Magnetic moments of PrFe5Sn (Pnma)

The starting structure is that of CeCu5Sn (Pnma), with Ce replaced by Pr, and Cu replaced by Fe.

Method
VASP relaxed the atoms and the lattice in PBE, with PBE PAW potentials (Fe_pv, Sn_d, Pr_3), a 520 eV cutoff, Gaussian smearing of 0.1 eV and 3×5×3 k-points along the computed cell's own vectors. The spins are collinear and spin–orbit coupling is left out, so no moment has an orbital part. An atom's moment is the part within a sphere round it, so the atoms' moments needn't add up to the cell's. In a test, such moments on V to Ni lay typically 0.2 to 0.4 μB from measured ordered moments.

Computing times, on virtual CPUs of a shared server
Method | k-points | Work | Runs | Total CPU time
PBE (VASP) | 3×5×3 | 1 cell of 28 atoms, relaxed | 2 | 2.8 h
A total includes any relaxation, mostly from another method's geometry, and further runs for band edges, spin states, other properties or references, whose cells and meshes can differ.

The 4f electrons of Pr are frozen in the core, as in Pr³⁺, so no computed moment includes theirs. By Hund's rules the free ion has 3.2 μB, from spin and orbit together, and a crystal's field can lower that. The PBE formation energy is against the pure elements, each relaxed by the same method, and has no fitted corrections. In a test on known compounds, such values lay typically 0.05 eV per atom from measured enthalpies, and over 0.18 in one case of ten. It doesn't show whether the crystal is stable against other compounds.

Results
Net spin moment of the 28-atom cell, without the 4f electrons of Pr: PBE gives 43.00 μB
Formation energy: PBE gives −0.040 eV/atom
Volume: PBE gives 15.86 Å³ per atom

In PBE the state given has parallel spins, and no gap or one of under 0.1 eV. Its spins started with sizes of 3 μB on Fe. The crystal was relaxed from a start with parallel spins. No other order was tried, so the true one is left open. The relaxation kept the symmetry of the atoms and their starting spins. Any distortions of under 0.02 Å were then averaged out.

Structure
The crystal is orthorhombic (Pnma). Its 28-atom cell in JSON:
{"lattice_angstrom": [[8.2926, 0.0, 0.0], [0.0, 5.0723, 0.0], [0.0, 0.0, 10.5548]], "species": ["Fe", "Fe", "Fe", "Fe", "Fe", "Fe", "Fe", "Fe", "Fe", "Fe", "Fe", "Fe", "Fe", "Fe", "Fe", "Fe", "Fe", "Fe", "Fe", "Fe", "Sn", "Sn", "Sn", "Sn", "Pr", "Pr", "Pr", "Pr"], "fractional": [[0.0618, 0.5007, 0.8166], [0.0618, 0.9993, 0.8166], [0.9382, 0.0007, 0.1834], [0.3078, 0.75, 0.7487], [0.6922, 0.25, 0.2513], [0.9396, 0.25, 0.3794], [0.5618, 0.5007, 0.6834], [0.58, 0.25, 0.4788], [0.4382, 0.0007, 0.3166], [0.5604, 0.75, 0.8794], [0.42, 0.75, 0.5212], [0.08, 0.25, 0.0212], [0.9382, 0.4993, 0.1834], [0.8078, 0.75, 0.7513], [0.92, 0.75, 0.9788], [0.0604, 0.75, 0.6206], [0.5618, 0.9993, 0.6834], [0.4396, 0.25, 0.1206], [0.1922, 0.25, 0.2487], [0.4382, 0.4993, 0.3166], [0.3554, 0.25, 0.8611], [0.8554, 0.25, 0.6389], [0.6446, 0.75, 0.1389], [0.1446, 0.75, 0.3611], [0.762, 0.75, 0.4395], [0.238, 0.25, 0.5605], [0.262, 0.75, 0.0605], [0.738, 0.25, 0.9395]]}

Spin moments in μB, without the 4f electrons of Pr, in the same order of atoms:
PBE: 2.16 2.16 2.16 2.35 2.35 2.32 2.16 2.36 2.16 2.32 2.36 2.36 2.16 2.35 2.36 2.32 2.16 2.32 2.35 2.16 −0.11 −0.11 −0.11 −0.11 −0.21 −0.21 −0.21 −0.21